Relaxed structures: CaMnFeSi2

The amount of Ge in CaMnFeSi2 was varied, by putting it in place of one Si atom in cells of 25 and 10 atoms. In each cell the atoms and the lattice relaxed.

CaMnFeSi2 (I-4m2), spin-polarized, relaxed in PBEsol (our DFT code):
{"group": "I-4m2", "cell": {"a": 3.846, "c": 10.259}, "sites": [["Ca", "2a", 0, 0, 0], ["Fe", "2d", 0, 0.5, 0.75], ["Mn", "2c", 0, 0.5, 0.25], ["Si", "4e", 0, 0, 0.3757]]}

CaMnFeSi2 (I-4m2), spin-polarized, relaxed in rev-vdW-DF2 (VASP):
{"group": "I-4m2", "cell": {"a": 3.877, "c": 10.285}, "sites": [["Ca", "2a", 0, 0, 0], ["Fe", "2d", 0, 0.5, 0.75], ["Mn", "2c", 0, 0.5, 0.25], ["Si", "4e", 0, 0, 0.3758]]}

CaMnFeSi2 (I-4m2), spin-polarized, relaxed in r2SCAN+rVV10 (our DFT code):
{"group": "I-4m2", "cell": {"a": 3.854, "c": 10.548}, "sites": [["Ca", "2a", 0, 0, 0], ["Fe", "2d", 0, 0.5, 0.75], ["Mn", "2c", 0, 0.5, 0.25], ["Si", "4e", 0, 0, 0.3803]]}

CaMnFeSi2 (I-4m2), spin-polarized, relaxed in HSEsol (our DFT code) (doubtful):
{"group": "I-4m2", "cell": {"a": 4.022, "c": 10.609}, "sites": [["Ca", "2a", 0, 0, 0], ["Fe", "2d", 0, 0.5, 0.75], ["Mn", "2c", 0, 0.5, 0.25], ["Si", "4e", 0, 0, 0.3866]]}

Ge substituting for Si in CaMnFeSi2 (I-4m2), 10% Ge, spin-polarized, relaxed in r2SCAN (our DFT code):
25
Lattice="1.9348 -5.8089 -5.3082 -1.9348 5.8089 -5.3082 5.8042 1.9362 5.3082" pbc="T T T"
Mn 1.91 -0.002 -7.982
Fe 0 1.936 -7.965
Ca 1.935 -1.934 -5.304
Ca 1.937 1.937 -5.306
Ca 5.804 1.934 -5.304
Si 3.863 -3.87 -4.044
Si 0.002 0.006 -4.048
Si 3.87 0 -3.969
Si -0.002 3.866 -4.048
Si 3.876 3.87 -4.044
Mn 0 1.936 -2.659
Fe 1.934 3.838 -2.679
Mn 3.873 -1.952 -2.646
Fe 1.92 0 -2.647
Fe 5.819 0 -2.647
Mn 3.866 1.952 -2.646
Si 1.942 -1.94 -1.273
Si 5.809 -1.93 -1.27
Si 1.93 1.929 -1.27
Si 5.797 1.94 -1.273
Ge 1.935 5.809 -1.244
Ca 3.87 0 -0.005
Ca 3.867 3.872 0.003
Mn 5.829 0.002 2.634
Fe 3.87 1.97 2.629

Ge substituting for Si in CaMnFeSi2 (I-4m2), 10% Ge, spin-polarized, relaxed in PBEsol (our DFT code):
25
Lattice="1.9232 -5.776 -5.1572 -1.9232 5.776 -5.1572 5.7697 1.9253 5.1572" pbc="T T T"
Ca 0 0 -10.309
Mn 1.905 0.001 -7.756
Fe 0 1.925 -7.74
Ca 1.923 -1.925 -5.152
Ca 1.923 1.927 -5.151
Si 3.842 -3.853 -3.893
Si -0.001 0.002 -3.889
Si 0.001 3.849 -3.889
Si 3.851 3.853 -3.893
Si 3.846 0 -3.804
Mn 3.849 -1.949 -2.571
Fe 1.903 -0.001 -2.571
Fe 5.79 0.001 -2.571
Mn 0 1.925 -2.587
Mn 3.844 1.949 -2.571
Fe 1.925 3.824 -2.602
Si 1.926 -1.928 -1.281
Si 5.776 -1.92 -1.28
Si 1.917 1.92 -1.28
Si 5.767 1.928 -1.281
Ge 1.923 5.776 -1.238
Ca 3.846 0 -0.013
Ca 3.847 3.849 0.006
Mn 5.788 -0.001 2.559
Fe 3.845 1.952 2.555

Ge substituting for Si in CaMnFeSi2 (I-4m2), 10% Ge, spin-polarized, relaxed in r2SCAN+rVV10 (our DFT code):
25
Lattice="1.9287 -5.7908 -5.2962 -1.9287 5.7908 -5.2962 5.7861 1.9302 5.2962" pbc="T T T"
Mn 1.905 0.002 -7.963
Fe 0 1.93 -7.947
Ca 1.929 -1.928 -5.294
Ca 1.931 1.93 -5.292
Ca 5.786 1.928 -5.294
Si 3.852 -3.857 -4.04
Si 0.002 0.004 -4.037
Si 3.857 0 -3.962
Si -0.002 3.857 -4.037
Si 3.863 3.857 -4.04
Mn 0 1.93 -2.653
Fe 1.93 3.83 -2.673
Mn 3.857 -1.947 -2.64
Fe 1.915 -0.001 -2.64
Fe 5.8 0.001 -2.64
Mn 3.858 1.947 -2.64
Si 1.934 -1.933 -1.266
Si 5.79 -1.925 -1.269
Si 1.925 1.925 -1.269
Si 5.781 1.933 -1.266
Ge 1.929 5.791 -1.238
Ca 3.857 0 -0.007
Ca 3.855 3.86 0.005
Mn 5.81 -0.002 2.629
Fe 3.856 1.961 2.624

Ge substituting for Si in CaMnFeSi2 (I-4m2), 10% Ge, spin-polarized, relaxed in HSE06 (our DFT code) (doubtful):
25
Lattice="2.0845 -6.1613 -5.3571 -2.0845 6.1613 -5.3571 6.1448 2.0175 5.3571" pbc="T T T"
Mn 1.974 0.032 -8.057
Fe -0.011 2.05 -8.032
Si 0.002 -0.002 -6.544
Ca 2.06 -2.06 -5.356
Ca 2.043 2.046 -5.353
Ca -2.082 6.16 -5.356
Si 4.13 -4.118 -4.16
Si 4.078 4.075 -4.16
Si 4.104 -0.022 -4.143
Si -0.008 4.104 -4.146
Mn 4.113 -2.042 -2.666
Fe 2.075 -0.006 -2.674
Fe 6.133 -0.037 -2.674
Mn 4.095 1.999 -2.666
Mn -0.011 2.05 -2.679
Fe 2.035 4.034 -2.701
Si 2.061 -2.059 -1.186
Si 6.183 -2.092 -1.194
Si 2.024 2.049 -1.194
Ge 2.019 6.14 -1.24
Ca 4.104 -0.022 0.009
Ca 4.08 4.072 0.004
Si 6.131 2.014 1.211
Mn 6.233 -0.076 2.657
Fe 4.088 2.084 2.656

Ge substituting for Si in CaMnFeSi2 (I-4m2), 25% Ge, spin-polarized, relaxed in r2SCAN (our DFT code):
10
Lattice="3.8795 3.8858 0 3.8821 -3.8884 0 -1.9398 -1.9429 -5.3436" pbc="T T T"
Ca 1.941 -1.944 -5.339
Ca 1.94 1.943 -5.338
Si 3.881 -0.001 -4.09
Si 0 0 -4.012
Fe 1.927 -3.847 -2.691
Mn 0.039 -1.966 -2.686
Mn 3.843 -1.922 -2.686
Fe 1.955 -0.041 -2.691
Si 1.941 -1.944 -1.262
Ge 1.94 1.943 -1.266

Ge substituting for Si in CaMnFeSi2 (I-4m2), 25% Ge, spin-polarized, relaxed in PBEsol (our DFT code):
10
Lattice="3.8488 3.8599 0 3.8503 -3.8614 0 -1.9244 -1.93 -5.191" pbc="T T T"
Ca 1.925 -1.931 -5.184
Ca 1.924 1.93 -5.187
Si 0 0 -3.856
Si 3.85 -0.001 -3.93
Fe 1.91 -3.832 -2.613
Mn 0.022 -1.949 -2.612
Mn 3.828 -1.913 -2.612
Fe 1.941 -0.03 -2.613
Si 1.925 -1.931 -1.284
Ge 1.924 1.93 -1.255

Ge substituting for Si in CaMnFeSi2 (I-4m2), 25% Ge, spin-polarized, relaxed in rev-vdW-DF2 (VASP):
10
Lattice="3.8814 3.8939 0 3.8835 -3.896 0 -1.9407 -1.9469 -5.211" pbc="T T T"
Ca 1.942 -1.948 -5.205
Ca 1.941 1.947 -5.203
Si 0 0 -3.86
Si 3.882 -0.001 -3.948
Fe 1.924 -3.857 -2.625
Mn 0.03 -1.969 -2.624
Mn 3.853 -1.926 -2.624
Fe 1.96 -0.039 -2.625
Si 1.942 -1.948 -1.283
Ge 1.941 1.947 -1.27

Ge substituting for Si in CaMnFeSi2 (I-4m2), 25% Ge, spin-polarized, relaxed in HSEsol (our DFT code) (doubtful):
10
Lattice="4.0596 4.0643 0 4.0249 -4.0296 0 -2.0298 -2.0321 -5.344" pbc="T T T"
Ca 2.012 -2.015 -5.336
Si 0 0 -4.132
Si 4.042 0.017 -4.111
Fe 2.032 -3.97 -2.686
Mn 0.05 -2.005 -2.678
Mn 3.975 -2.024 -2.678
Fe 1.993 -0.06 -2.686
Si 2.012 -2.015 -1.162
Ge 2.03 2.032 -1.239
Ca 0 0 -0.011

Ge substituting for Si in CaMnFeSi2 (I-4m2), 25% Ge, spin-polarized, relaxed in HSE06 (our DFT code) (doubtful):
10
Lattice="4.1171 4.1182 0 4.0805 -4.0817 0 -2.0586 -2.0591 -5.3985" pbc="T T T"
Ca 2.04 -2.041 -5.385
Si 0 0 -4.183
Si 4.099 0.018 -4.165
Fe 2.059 -4.02 -2.714
Mn 0.053 -2.032 -2.707
Mn 4.027 -2.05 -2.707
Fe 2.021 -0.062 -2.714
Si 2.04 -2.041 -1.166
Ge 2.059 2.059 -1.243
Ca 0 0 -0.009
